Triclinic In4AlGa7P6As6 from first principles

In4AlGa7P6As6 was derived from In2Ga4P3As3 (Cm; itself made from GaAs by substitution) by replacing 12.5% of the Ga by Al in an ordered pattern.

VASP relaxed the cell in r2SCAN, with PBE PAW potentials (Al, P, Ga_d, As, In_d), a 450 eV cutoff, Gaussian smearing of 0.02 eV. That geometry also served for the hybrid PBE0 (VASP).

Computing times, on virtual CPUs of a shared Intel Xeon server
Method | k-points | One run
r2SCAN (VASP) | 3×3×2 | 4.1 min on 8 CPUs
PBE0 (VASP) | 2×2×1 | 3.3 min on 16 CPUs
One run is the wall time to compute the 24-atom cell from scratch, at fixed geometry with those k-points, plus any analysis of its bands, orbitals and charges, which differs between methods.

The formation energy's elemental references include orthorhombic P.

Property | r2SCAN | PBE0
Band gap (eV) | 0.75 | 1.88
Formation energy (eV/atom) | −0.413 | n/a
Volume per atom (Å³) | 23.27 | n/a
Harmonic-mean electron mass (m_e) | 0.105 | n/a

In r2SCAN the gap is direct in this ordered cell; the valence edge is mainly As p; the conduction edge is mainly Ga s and P s. The machine-learned potential PET-OMAD-S+D3(BJ) disagrees on the formation energy, giving −0.231 eV/atom. PBEsol in the program VASP disagrees on the formation energy, giving −0.266 eV/atom. The tight-binding model GFN1-xTB has no result, as it failed a test of convergence.

At 0 K, the machine-learned potential PET-OMAD-S+D3(BJ) finds no imaginary vibration at the zone centre.

The crystal is triclinic (P1). Its primitive cell in extended XYZ format, in Å:
24
Lattice="-0.0053 4.012 6.6347 0.0058 4.0112 -6.6342 -10.4931 -2.0065 0.0087" pbc="T T T"
P -4.592 4.01 -0.708
P -4.589 0 -0.709
P -2.201 4.01 -4.189
P -2.206 4.013 2.445
P -1.214 2.006 -0.866
P -1.215 6.017 -0.871
Al -9.432 4.011 -0.05
Ga -9.426 -0.001 -0.047
Ga -5.739 2.003 -0.013
Ga -5.738 6.019 -0.012
Ga -2.292 0 0.022
Ga -2.292 4.012 0.023
Ga -1.238 2.006 -3.293
Ga -1.243 2.006 3.333
As -9.52 0.001 2.394
As -9.53 4.013 2.385
As -8.146 2.008 -0.718
As -8.145 6.013 -0.717
As -5.809 2.005 -4.225
As -5.815 2.004 2.408
In -8.219 2.001 -3.318
In -8.225 2.012 3.317
In -4.538 4.011 -3.254
In -4.543 4.01 3.378